Crystal record: Sc3AlO6 (Pm)

Sc3AlO6 was derived from Al2O3 (R3m) by replacing 75% of the Al by Ga in an ordered pattern, then replacing Ga by Sc.

Method
The geometry is from PBEsol (VASP, 520 eV cutoff) under symmetry constraints. Values from the machine-learned potential SevenNet-l3i5 follow a separate relaxation.

Computing times, on virtual CPUs of a shared server
Method | k-points | One run
PBEsol (VASP) | 10×6×5 | 2.7 min on 4 CPUs
SevenNet-l3i5 | n/a | 1.9 s on 1 CPU
One run is the wall time to compute the 10-atom cell from scratch, at fixed geometry with those k-points, plus any analysis of its bands, orbitals and charges, which differs between methods.

A machine-learned potential finds that this structure, once disturbed, distorts and gains at least 9 meV per atom.

Properties
Method | Band gap (eV) | Formation energy (eV/atom) | Volume per atom (Å³)
PBEsol | 2.52 | −3.278 | 11.46
SevenNet-l3i5 | n/a | n/a | 11.83

In PBEsol the gap is indirect; the valence edge is mainly O p; the conduction edge is mainly Sc d.

Stability
At 0 K, SevenNet-l3i5 finds it unstable, with imaginary vibration at the zone centre (down to 73i cm⁻¹).

Structure
Monoclinic, Pm (No. 6), with a = 5.906 Å, b = 3.232 Å, c = 6.329 Å, β = 108.5°
O 1b (0.457, 1/2, 0.844), 1a (0.000, 0, 0.943), 1a (0.445, 0, 0.273), 1b (0.859, 1/2, 0.252), 1b (0.716, 1/2, 0.578), 1a (0.150, 0, 0.557)
Sc 1b (0.332, 1/2, 0.466), 1b (0.815, 1/2, 0.924), 1a (0.319, 0, 0.931)
Al 1a (0.802, 0, 0.414)

Al has 6 O at 1.96 to 2.07 Å.